Relaxed structures: Ta3Ru4Cu

A uniaxial stress strained Ta3Ru4Cu along [001]. Positive strain is tensile. Indices refer to the conventional cell of the ordered crystal (Pmmm). On the cubic axes of the simpler crystal in which Cu and Ta aren't told apart, [001] is of the type <110>. The atoms and the rest of the lattice relaxed, so that the only stress is the imposed one.

Ta3Ru4Cu (Pmmm), relaxed in r2SCAN+SOC:
{"group": "Pmmm", "cell": {"a": 3.229, "b": 4.309, "c": 8.63}, "sites": [["Cu", "1c", 0, 0, 0.5], ["Ru", "1f", 0.5, 0.5, 0], ["Ru", "1h", 0.5, 0.5, 0.5], ["Ru", "2s", 0.5, 0, 0.2438], ["Ta", "1a", 0, 0, 0], ["Ta", "2r", 0, 0.5, 0.2713]]}

Ta3Ru4Cu (Pmmm), relaxed in HSE06:
{"group": "Pmmm", "cell": {"a": 3.189, "b": 4.331, "c": 8.664}, "sites": [["Cu", "1c", 0, 0, 0.5], ["Ru", "1f", 0.5, 0.5, 0], ["Ru", "1h", 0.5, 0.5, 0.5], ["Ru", "2s", 0.5, 0, 0.241], ["Ta", "1a", 0, 0, 0], ["Ta", "2r", 0, 0.5, 0.2722]]}

Ta3Ru4Cu (Pmmm), relaxed in HISS+SOC:
{"group": "Pmmm", "cell": {"a": 3.169, "b": 4.331, "c": 8.662}, "sites": [["Cu", "1c", 0, 0, 0.5], ["Ru", "1f", 0.5, 0.5, 0], ["Ru", "1h", 0.5, 0.5, 0.5], ["Ru", "2s", 0.5, 0, 0.2402], ["Ta", "1a", 0, 0, 0], ["Ta", "2r", 0, 0.5, 0.272]]}

Ta3Ru4Cu (Pmmm), +1.5% uniaxial strain along [001], relaxed in r2SCAN:
{"group": "Pmmm", "cell": {"a": 3.206, "b": 4.301, "c": 8.761}, "sites": [["Cu", "1c", 0, 0, 0.5], ["Ru", "1f", 0.5, 0.5, 0], ["Ru", "1h", 0.5, 0.5, 0.5], ["Ru", "2s", 0.5, 0, 0.2426], ["Ta", "1a", 0, 0, 0], ["Ta", "2r", 0, 0.5, 0.2718]]}

Ta3Ru4Cu (Pmmm), +1.5% uniaxial strain along [001], relaxed in PBEsol:
{"group": "Pmmm", "cell": {"a": 3.221, "b": 4.254, "c": 8.679}, "sites": [["Cu", "1c", 0, 0, 0.5], ["Ru", "1f", 0.5, 0.5, 0], ["Ru", "1h", 0.5, 0.5, 0.5], ["Ru", "2s", 0.5, 0, 0.2442], ["Ta", "1a", 0, 0, 0], ["Ta", "2r", 0, 0.5, 0.2712]]}

Ta3Ru4Cu (Pmmm), +1.5% uniaxial strain along [001], relaxed in r2SCAN+SOC:
{"group": "Pmmm", "cell": {"a": 3.205, "b": 4.302, "c": 8.759}, "sites": [["Cu", "1c", 0, 0, 0.5], ["Ru", "1f", 0.5, 0.5, 0], ["Ru", "1h", 0.5, 0.5, 0.5], ["Ru", "2s", 0.5, 0, 0.2425], ["Ta", "1a", 0, 0, 0], ["Ta", "2r", 0, 0.5, 0.2716]]}

Ta3Ru4Cu (Pmmm), +1.5% uniaxial strain along [001], relaxed in HSE06:
{"group": "Pmmm", "cell": {"a": 3.172, "b": 4.319, "c": 8.794}, "sites": [["Cu", "1c", 0, 0, 0.5], ["Ru", "1f", 0.5, 0.5, 0], ["Ru", "1h", 0.5, 0.5, 0.5], ["Ru", "2s", 0.5, 0, 0.2398], ["Ta", "1a", 0, 0, 0], ["Ta", "2r", 0, 0.5, 0.2725]]}

Ta3Ru4Cu (Pmmm), +1.5% uniaxial strain along [001], relaxed in HISS+SOC:
{"group": "Pmmm", "cell": {"a": 3.155, "b": 4.318, "c": 8.789}, "sites": [["Cu", "1c", 0, 0, 0.5], ["Ru", "1f", 0.5, 0.5, 0], ["Ru", "1h", 0.5, 0.5, 0.5], ["Ru", "2s", 0.5, 0, 0.239], ["Ta", "1a", 0, 0, 0], ["Ta", "2r", 0, 0.5, 0.2723]]}

Ta3Ru4Cu (Pmmm), +3% uniaxial strain along [001], relaxed in r2SCAN:
{"group": "Pmmm", "cell": {"a": 3.185, "b": 4.293, "c": 8.891}, "sites": [["Cu", "1c", 0, 0, 0.5], ["Ru", "1f", 0.5, 0.5, 0], ["Ru", "1h", 0.5, 0.5, 0.5], ["Ru", "2s", 0.5, 0, 0.2415], ["Ta", "1a", 0, 0, 0], ["Ta", "2r", 0, 0.5, 0.2721]]}

Ta3Ru4Cu (Pmmm), +3% uniaxial strain along [001], relaxed in PBEsol:
{"group": "Pmmm", "cell": {"a": 3.194, "b": 4.251, "c": 8.807}, "sites": [["Cu", "1c", 0, 0, 0.5], ["Ru", "1f", 0.5, 0.5, 0], ["Ru", "1h", 0.5, 0.5, 0.5], ["Ru", "2s", 0.5, 0, 0.2431], ["Ta", "1a", 0, 0, 0], ["Ta", "2r", 0, 0.5, 0.2715]]}

Ta3Ru4Cu (Pmmm), +3% uniaxial strain along [001], relaxed in r2SCAN+SOC:
{"group": "Pmmm", "cell": {"a": 3.184, "b": 4.294, "c": 8.888}, "sites": [["Cu", "1c", 0, 0, 0.5], ["Ru", "1f", 0.5, 0.5, 0], ["Ru", "1h", 0.5, 0.5, 0.5], ["Ru", "2s", 0.5, 0, 0.2414], ["Ta", "1a", 0, 0, 0], ["Ta", "2r", 0, 0.5, 0.2719]]}

Ta3Ru4Cu (Pmmm), +3% uniaxial strain along [001], relaxed in HSE06:
{"group": "Pmmm", "cell": {"a": 3.159, "b": 4.303, "c": 8.924}, "sites": [["Cu", "1c", 0, 0, 0.5], ["Ru", "1f", 0.5, 0.5, 0], ["Ru", "1h", 0.5, 0.5, 0.5], ["Ru", "2s", 0.5, 0, 0.2386], ["Ta", "1a", 0, 0, 0], ["Ta", "2r", 0, 0.5, 0.2729]]}

Ta3Ru4Cu (Pmmm), +3% uniaxial strain along [001], relaxed in HISS+SOC:
{"group": "Pmmm", "cell": {"a": 3.141, "b": 4.306, "c": 8.918}, "sites": [["Cu", "1c", 0, 0, 0.5], ["Ru", "1f", 0.5, 0.5, 0], ["Ru", "1h", 0.5, 0.5, 0.5], ["Ru", "2s", 0.5, 0, 0.2378], ["Ta", "1a", 0, 0, 0], ["Ta", "2r", 0, 0.5, 0.2725]]}

Ta3Ru4Cu (Pmmm), +4.5% uniaxial strain along [001], relaxed in r2SCAN:
{"group": "Pmmm", "cell": {"a": 3.166, "b": 4.284, "c": 9.02}, "sites": [["Cu", "1c", 0, 0, 0.5], ["Ru", "1f", 0.5, 0.5, 0], ["Ru", "1h", 0.5, 0.5, 0.5], ["Ru", "2s", 0.5, 0, 0.2404], ["Ta", "1a", 0, 0, 0], ["Ta", "2r", 0, 0.5, 0.2724]]}

Ta3Ru4Cu (Pmmm), +4.5% uniaxial strain along [001], relaxed in PBEsol:
{"group": "Pmmm", "cell": {"a": 3.169, "b": 4.248, "c": 8.935}, "sites": [["Cu", "1c", 0, 0, 0.5], ["Ru", "1f", 0.5, 0.5, 0], ["Ru", "1h", 0.5, 0.5, 0.5], ["Ru", "2s", 0.5, 0, 0.2422], ["Ta", "1a", 0, 0, 0], ["Ta", "2r", 0, 0.5, 0.2718]]}

Ta3Ru4Cu (Pmmm), +4.5% uniaxial strain along [001], relaxed in r2SCAN+SOC:
{"group": "Pmmm", "cell": {"a": 3.164, "b": 4.285, "c": 9.018}, "sites": [["Cu", "1c", 0, 0, 0.5], ["Ru", "1f", 0.5, 0.5, 0], ["Ru", "1h", 0.5, 0.5, 0.5], ["Ru", "2s", 0.5, 0, 0.2404], ["Ta", "1a", 0, 0, 0], ["Ta", "2r", 0, 0.5, 0.2722]]}

Ta3Ru4Cu (Pmmm), +4.5% uniaxial strain along [001], relaxed in HSE06:
{"group": "Pmmm", "cell": {"a": 3.147, "b": 4.288, "c": 9.054}, "sites": [["Cu", "1c", 0, 0, 0.5], ["Ru", "1f", 0.5, 0.5, 0], ["Ru", "1h", 0.5, 0.5, 0.5], ["Ru", "2s", 0.5, 0, 0.2374], ["Ta", "1a", 0, 0, 0], ["Ta", "2r", 0, 0.5, 0.2733]]}

Ta3Ru4Cu (Pmmm), +4.5% uniaxial strain along [001], relaxed in HISS+SOC:
{"group": "Pmmm", "cell": {"a": 3.129, "b": 4.292, "c": 9.048}, "sites": [["Cu", "1c", 0, 0, 0.5], ["Ru", "1f", 0.5, 0.5, 0], ["Ru", "1h", 0.5, 0.5, 0.5], ["Ru", "2s", 0.5, 0, 0.2366], ["Ta", "1a", 0, 0, 0], ["Ta", "2r", 0, 0.5, 0.2728]]}

Ta3Ru4Cu (Pmmm), +4.5% uniaxial strain along [001], other dimensions held, relaxed in r2SCAN:
{"group": "Pmmm", "cell": {"a": 3.23, "b": 4.309, "c": 9.02}, "sites": [["Cu", "1c", 0, 0, 0.5], ["Ru", "1f", 0.5, 0.5, 0], ["Ru", "1h", 0.5, 0.5, 0.5], ["Ru", "2s", 0.5, 0, 0.2401], ["Ta", "1a", 0, 0, 0], ["Ta", "2r", 0, 0.5, 0.2728]]}

Ta3Ru4Cu (Pmmm), +4.5% uniaxial strain along [001], other dimensions held, relaxed in PBEsol:
{"group": "Pmmm", "cell": {"a": 3.25, "b": 4.256, "c": 8.935}, "sites": [["Cu", "1c", 0, 0, 0.5], ["Ru", "1f", 0.5, 0.5, 0], ["Ru", "1h", 0.5, 0.5, 0.5], ["Ru", "2s", 0.5, 0, 0.2419], ["Ta", "1a", 0, 0, 0], ["Ta", "2r", 0, 0.5, 0.2725]]}

Ta3Ru4Cu (Pmmm), +4.5% uniaxial strain along [001], other dimensions held, relaxed in r2SCAN+SOC:
{"group": "Pmmm", "cell": {"a": 3.229, "b": 4.309, "c": 9.018}, "sites": [["Cu", "1c", 0, 0, 0.5], ["Ru", "1f", 0.5, 0.5, 0], ["Ru", "1h", 0.5, 0.5, 0.5], ["Ru", "2s", 0.5, 0, 0.2399], ["Ta", "1a", 0, 0, 0], ["Ta", "2r", 0, 0.5, 0.2726]]}

Ta3Ru4Cu (Pmmm), +4.5% uniaxial strain along [001], other dimensions held, relaxed in HSE06:
{"group": "Pmmm", "cell": {"a": 3.189, "b": 4.331, "c": 9.054}, "sites": [["Cu", "1c", 0, 0, 0.5], ["Ru", "1f", 0.5, 0.5, 0], ["Ru", "1h", 0.5, 0.5, 0.5], ["Ru", "2s", 0.5, 0, 0.237], ["Ta", "1a", 0, 0, 0], ["Ta", "2r", 0, 0.5, 0.2732]]}

Ta3Ru4Cu (Pmmm), +4.5% uniaxial strain along [001], other dimensions held, relaxed in HISS+SOC:
{"group": "Pmmm", "cell": {"a": 3.171, "b": 4.33, "c": 9.048}, "sites": [["Cu", "1c", 0, 0, 0.5], ["Ru", "1f", 0.5, 0.5, 0], ["Ru", "1h", 0.5, 0.5, 0.5], ["Ru", "2s", 0.5, 0, 0.2363], ["Ta", "1a", 0, 0, 0], ["Ta", "2r", 0, 0.5, 0.2727]]}
